Relaxed structures: ZnSe

In ZnSe, one Zn atom in 16 was replaced by Ru or Ir. All runs used one cell of 32 atoms, in which the atoms and the lattice relaxed.

Ru substituting for Zn in ZnSe (F-43m), 1 in 16, spin-polarized, relaxed in r2SCAN:
{"group": "I-43m", "cell": {"a": 11.335}, "sites": [["Ru", "2a", 0, 0, 0], ["Se", "8c", 0.1254, 0.1254, 0.8746], ["Se", "24g", 0.1247, 0.1247, 0.3746], ["Zn", "6b", 0, 0, 0.5], ["Zn", "24g", 0.0005, 0.2504, 0.7496]]}

Ru substituting for Zn in ZnSe (F-43m), 1 in 16, spin-polarized, relaxed in PBEsol:
{"group": "I-43m", "cell": {"a": 11.265}, "sites": [["Ru", "2a", 0, 0, 0], ["Se", "8c", 0.1238, 0.1238, 0.8762], ["Se", "24g", 0.1248, 0.1248, 0.3745], ["Zn", "6b", 0, 0, 0.5], ["Zn", "24g", 0.0005, 0.2501, 0.7499]]}

Ir substituting for Zn in ZnSe (F-43m), 1 in 16, spin-polarized, relaxed in r2SCAN:
{"group": "I-43m", "cell": {"a": 11.34}, "sites": [["Ir", "2a", 0, 0, 0], ["Se", "8c", 0.1261, 0.1261, 0.8739], ["Se", "24g", 0.1247, 0.1247, 0.3747], ["Zn", "6b", 0, 0, 0.5], ["Zn", "24g", 0, 0.2505, 0.2505]]}

Ir substituting for Zn in ZnSe (F-43m), 1 in 16, spin-polarized, relaxed in PBEsol:
{"group": "I-43m", "cell": {"a": 11.271}, "sites": [["Ir", "2a", 0, 0, 0], ["Se", "8c", 0.125, 0.125, 0.875], ["Se", "24g", 0.1248, 0.1248, 0.3746], ["Zn", "6b", 0, 0, 0.5], ["Zn", "24g", 0.0001, 0.2503, 0.7497]]}
